Computed properties of Sr2Sc2O5 (C2/m)

The starting structure is a calculated one from the Alexandria database (agm003316714).

r2SCAN: meta-GGA DFT (our DFT code), gave the structure
G0W0@r2SCAN: many-body GW (VASP), at the r2SCAN geometry
PBEsol: plane-wave DFT (our DFT code), relaxed for itself

Computing times, on virtual CPUs of a shared AMD EPYC server
Method | k-points | One run
r2SCAN (our DFT code) | 7×7×5 | 66 s on 1 CPU
PBEsol (our DFT code) | 7×7×5 | 39 s on 1 CPU
mTASK (VASP) | 7×7×5 | not given
mBJ (VASP) | 7×7×5 | not given
B1WC (VASP) | 4×4×3 | not given
HSE06 (our DFT code) | 4×4×3 | 42 s on 1 CPU
G0W0@r2SCAN (VASP) | 4×4×3 | not given
evGW0@r2SCAN (VASP) | 3×3×2 | not given
G0W0+BSE (VASP) | 6×6×4 | not given
One run is the wall time to compute the 9-atom cell from scratch, at fixed geometry with those k-points, plus any analysis of its bands, orbitals and charges, which differs between methods. The time of a method with +BSE in its name includes its semilocal bands and screening, but not the run whose gap it borrows.

The G0W0@r2SCAN k-mesh misses a band edge, which was reached by a step of 0.18 eV along the r2SCAN bands.

data_Sr2Sc2O5
_symmetry_space_group_name_H-M 'C2/m'
_symmetry_Int_Tables_number 12
_cell_length_a 11.485
_cell_length_b 4.149
_cell_length_c 6.102
_cell_angle_alpha 90
_cell_angle_beta 114.14
_cell_angle_gamma 90
loop_
_atom_site_label
_atom_site_fract_x
_atom_site_fract_y
_atom_site_fract_z
O1 0 0 0
O2 0.1482 0 0.5501
O3 0.3387 0 0.0712
Sc1 0.8572 0 0.1348
Sr1 0.6139 0 0.311

At 0 K, r2SCAN finds no imaginary vibration at the zone centre, though the machine-learned potential SevenNet-0 finds a vibration that is very soft or unstable.

Property | r2SCAN | G0W0@r2SCAN | PBEsol
Band gap (eV) | 4.13 | 5.35 | 3.58
Formation energy (eV/atom) | −3.416 | n/a | −3.221
Volume per atom (Å³) | 14.74 | n/a | 14.48
Mean static permittivity | 13.4 | n/a | 14.3
Bulk modulus (GPa) | n/a | n/a | 86

In r2SCAN the gap is indirect; the valence edge is mainly O p; the conduction edge is mainly Sc d and Sr d. The self-consistent evGW0@r2SCAN in the program VASP gives a band gap of 5.59 eV. The force field rigid-ion Morse has no result, as it relaxes the crystal to another structure. Excitons were added by the Bethe-Salpeter equation (G0W0+BSE, in VASP), on PBEsol bands moved rigidly to the gap of G0W0@r2SCAN. In tests, such excitons' binding energies lay up to 35% above those of published calculations. The ions are held still. In a polar crystal their screening weakens the real binding, at times severalfold if it is well under 1 eV. The equation's k-mesh and limited bands can put its refractive index 5% off, or 10% near the absorption edge. Too narrow a borrowed gap puts the excitons too low by as much, and an index too high. In G0W0+BSE, the lowest direct exciton's binding energy is 0.61 eV and the mean refractive index at 589 nm is 2.04. The binding energy counts from the smallest direct gap, and that exciton is dark or weak.